Crystal record: K2SbNbO6 (P4/mmm)

This crystal was modelled from K2TaNbO6 (P4/mmm; itself made from KNbO3 by substitution) by replacing Ta by Sb.

We optimised the atoms and lattice with plane-wave PBEsol in Quantum ESPRESSO, keeping the symmetry. We then ran the hybrid PBE0@PBE (GPAW) on the result. For comparison we relaxed it with the machine-learned potential SevenNet-0.

Computing times, on virtual CPUs of a shared server
Method | k-points | One run
PBEsol (Quantum ESPRESSO) | 8×8×4 | 2.4 min on 8 CPUs
PBE0@PBE (GPAW) | 5×5×2 | not given
SevenNet-0 | n/a | under 1 s on 1 CPU
One run is the wall time to compute the 10-atom cell from scratch, at fixed geometry with those k-points, plus any analysis of its bands, orbitals and charges, which differs between methods.

The PBE0@PBE k-mesh misses a band edge, which was reached by a step of 0.15 eV along the PBEsol bands.

The crystal is tetragonal (P4/mmm). Its primitive cell in POSCAR format:
K2SbNbO6
1.0
3.9853 0 0
0 3.9853 0
0 0 7.9358
O K Nb Sb
6 2 1 1
Direct
0 0.5 0
0.5 0 0
0.5 0.5 0.7508
0 0.5 0.5
0.5 0 0.5
0.5 0.5 0.2492
0 0 0.7507
0 0 0.2493
0.5 0.5 0
0.5 0.5 0.5

Nb has 6 O at 1.98 to 1.99 Å; Sb has 6 O at 1.99 Å.

Property | Method and value
Band gap (eV) | PBEsol gives 0.57, PBE0@PBE gives 2.92
Formation energy (eV/atom) | PBEsol gives −2.080
Volume per atom (Å³) | PBEsol gives 12.60, SevenNet-0 gives 13.27
Bulk modulus (GPa) | SevenNet-0 gives 158

In PBEsol the gap is indirect; the valence edge is mainly O p.

At 0 K, SevenNet-0 finds it unstable, with imaginary vibration at the zone centre (down to 175i cm⁻¹).